Relaxed structures: Ti4GaAlC2

One point defect at a time was put into Ti4GaAlC2: Ti-on-Ga antisite; N interstitial. The perfect cell has 32 atoms. Its lattice was held, and the atoms relaxed.

Ti4GaAlC2 (P-6m2), relaxed in PBE (VASP):
{"group": "P-6m2", "cell": {"a": 3.073, "c": 13.6}, "sites": [["Al", "1b", 0, 0, 0.5], ["C", "2i", "2/3", "1/3", 0.2475], ["Ga", "1c", "1/3", "2/3", 0], ["Ti", "2g", 0, 0, 0.1638], ["Ti", "2h", "1/3", "2/3", 0.3319]]}

A neutral Ti-on-Ga antisite in Ti4GaAlC2 (P-6m2), 32-atom cell, relaxed in PBE (VASP):
{"group": "P-6m2", "cell": {"a": 6.145, "c": 13.6}, "sites": [["Al", "1d", "1/3", "2/3", 0.5], ["Al", "3k", 0.3332, 0.1666, 0.5], ["C", "2i", "2/3", "1/3", 0.2495], ["C", "6n", 0.1667, 0.3333, 0.2495], ["Ga", "3j", 0.5044, 0.0088, 0], ["Ti", "1a", 0, 0, 0], ["Ti", "2g", 0, 0, 0.3341], ["Ti", "2h", "1/3", "2/3", 0.1614], ["Ti", "6n", 0.0012, 0.5006, 0.3331], ["Ti", "6n", 0.3334, 0.1667, 0.1653]]}

A neutral N interstitial in Ti4GaAlC2 (P-6m2), 32-atom cell, relaxed in PBE (VASP):
{"group": "P-6m2", "cell": {"a": 6.145, "c": 13.6}, "sites": [["Al", "1c", "1/3", "2/3", 0], ["Al", "3j", 0.3572, 0.1786, 0], ["C", "2i", "2/3", "1/3", 0.2533], ["C", "6n", 0.1661, 0.3322, 0.251], ["Ga", "1b", 0, 0, 0.5], ["Ga", "3k", 0.5005, 0.0011, 0.5], ["N", "1a", 0, 0, 0], ["Ti", "2g", 0, 0, 0.1558], ["Ti", "2h", "1/3", "2/3", 0.3356], ["Ti", "6n", 0.3301, 0.165, 0.3353], ["Ti", "6n", 0.5006, 0.0011, 0.1686]]}
